Relaxed structures: CsCu3S2

In CsCu3S2, every Cu atom was replaced by Li or Au. Each began in the structure of CsCu3S2, and the atoms and the lattice relaxed within its symmetry.

CsCu3S2 (P-3m1), relaxed in PBE (GPAW):
{"group": "P-3m1", "cell": {"a": 5.431, "c": 6.757}, "sites": [["Cs", "1b", 0, 0, 0.5], ["Cu", "3e", 0, 0.5, 0], ["S", "2d", "1/3", "2/3", 0.2255]]}

CsCu3S2 (P-3m1), relaxed in MS2 (GPAW):
{"group": "P-3m1", "cell": {"a": 5.244, "c": 6.849}, "sites": [["Cs", "1b", 0, 0, 0.5], ["Cu", "3e", 0, 0.5, 0], ["S", "2d", "1/3", "2/3", 0.2284]]}

CsCu3S2 (P-3m1), relaxed in WC (SIESTA):
{"group": "P-3m1", "cell": {"a": 5.284, "c": 6.384}, "sites": [["Cs", "1b", 0, 0, 0.5], ["Cu", "3e", 0, 0.5, 0], ["S", "2d", "1/3", "2/3", 0.2422]]}

CsLi3S2 (P-3m1), relaxed in MS2 (GPAW):
{"group": "P-3m1", "cell": {"a": 5.868, "c": 6.574}, "sites": [["Cs", "1b", 0, 0, 0.5], ["Li", "3e", 0, 0.5, 0], ["S", "2d", "1/3", "2/3", 0.2197]]}

CsLi3S2 (P-3m1), relaxed in WC (SIESTA):
{"group": "P-3m1", "cell": {"a": 5.846, "c": 6.342}, "sites": [["Cs", "1b", 0, 0, 0.5], ["Li", "3e", 0, 0.5, 0], ["S", "2d", "1/3", "2/3", 0.2343]]}

CsAu3S2 (P-3m1), relaxed in PBE (GPAW):
{"group": "P-3m1", "cell": {"a": 6.43, "c": 5.613}, "sites": [["Au", "3e", 0, 0.5, 0], ["Cs", "1b", 0, 0, 0.5], ["S", "2d", "1/3", "2/3", 0.2577]]}

CsAu3S2 (P-3m1), relaxed in WC (SIESTA):
{"group": "P-3m1", "cell": {"a": 6.163, "c": 4.917}, "sites": [["Au", "3e", 0, 0.5, 0], ["Cs", "1b", 0, 0, 0.5], ["S", "2d", "1/3", "2/3", 0.3124]]}
